Cubic Sc6Cr8Rh7Ga8 from first principles

The starting structure is that of Sc6Ir7Ga16 (Fm-3m), with the Ga on one of its sites replaced by Cr, and Ir replaced by Rh.

VASP relaxed the atoms and the lattice in PBE, with PBE PAW potentials (Sc_sv, Cr_pv, Ga_d, Rh_pv), a 520 eV cutoff, Gaussian smearing of 0.1 eV and 4×4×4 k-points along the computed cell's own vectors. The spins are collinear and spin–orbit coupling is left out, so no moment has an orbital part. An atom's moment is the part within a sphere round it, so the atoms' moments needn't add up to the cell's. In a test, such moments on V to Ni lay typically 0.2 to 0.4 μB from measured ordered moments. In a test, a search of spin orders like the one below ended with antiparallel spins for three in four known antiferromagnets, and with parallel ones for seven in eight ferromagnets.

Computing times, on virtual CPUs of a shared Intel Xeon server
Method | k-points | Work | Runs | Total CPU time
PBE (VASP) | 4×4×4 | 1 cell of 29 atoms, relaxed | 5 | 7.1 h
A total includes any relaxation, mostly from another method's geometry, and further runs for band edges, spin states, other properties or references, whose cells and meshes can differ.

The PBE formation energy is against the pure elements, each relaxed by the same method, and has no fitted corrections. In a test on known compounds, such values lay typically 0.05 eV per atom from measured enthalpies, and over 0.18 in one case of ten. It doesn't show whether the crystal is stable against other compounds.

The crystal is cubic (Fm-3m). Its 29-atom cell in extended XYZ format, in Å:
29
Lattice="0 6.1307 6.1307 6.1307 0 6.1307 6.1307 6.1307 0" pbc="T T T"
Sc 6.131 6.131 2.449
Sc 6.131 9.813 6.131
Sc 9.813 6.131 6.131
Sc 6.131 6.131 9.813
Sc 6.131 2.449 6.131
Sc 2.449 6.131 6.131
Cr 3.904 3.904 2.226
Cr 3.904 2.226 3.904
Cr 2.226 3.904 3.904
Cr 2.226 2.226 2.226
Cr 8.357 8.357 10.035
Cr 8.357 10.035 8.357
Cr 10.035 8.357 8.357
Cr 10.035 10.035 10.035
Ga 7.609 7.609 4.653
Ga 7.609 4.653 7.609
Ga 4.653 7.609 7.609
Ga 4.653 4.653 4.653
Ga 4.653 4.653 7.609
Ga 4.653 7.609 4.653
Ga 7.609 4.653 4.653
Ga 7.609 7.609 7.609
Rh 6.131 6.131 6.131
Rh 3.065 3.065 6.131
Rh 3.065 0 3.065
Rh 0 3.065 3.065
Rh 3.065 3.065 0
Rh 3.065 6.131 3.065
Rh 6.131 3.065 3.065

Spin moments in μB, in the same order of atoms:
PBE: 0.09 0.09 0.09 0.09 0.09 0.09 0.53 0.53 0.53 0.53 0.53 0.53 0.53 0.53 −0.01 −0.01 −0.01 −0.01 −0.01 −0.01 −0.01 −0.01 −0.04 0.14 0.14 0.14 0.14 0.14 0.14

Property | Method and value
Net spin moment of the 29-atom cell | PBE gives 6.21 μB
Formation energy | PBE gives −0.346 eV/atom
Volume | PBE gives 15.89 Å³ per atom

In PBE the state given has parallel spins, and no gap or one of under 0.1 eV. Its spins started with sizes of 3 μB on Cr. The crystal was first relaxed from a start with parallel spins, and two other patterns of signs were then tried at that geometry. The first state is the one given. The nearest other had antiparallel spins that cancel, and lay 13 meV per atom of Cr above it. An order that wasn't tried may lie lower. The relaxation kept the symmetry of the atoms and their starting spins. Any distortions of under 0.02 Å were then averaged out.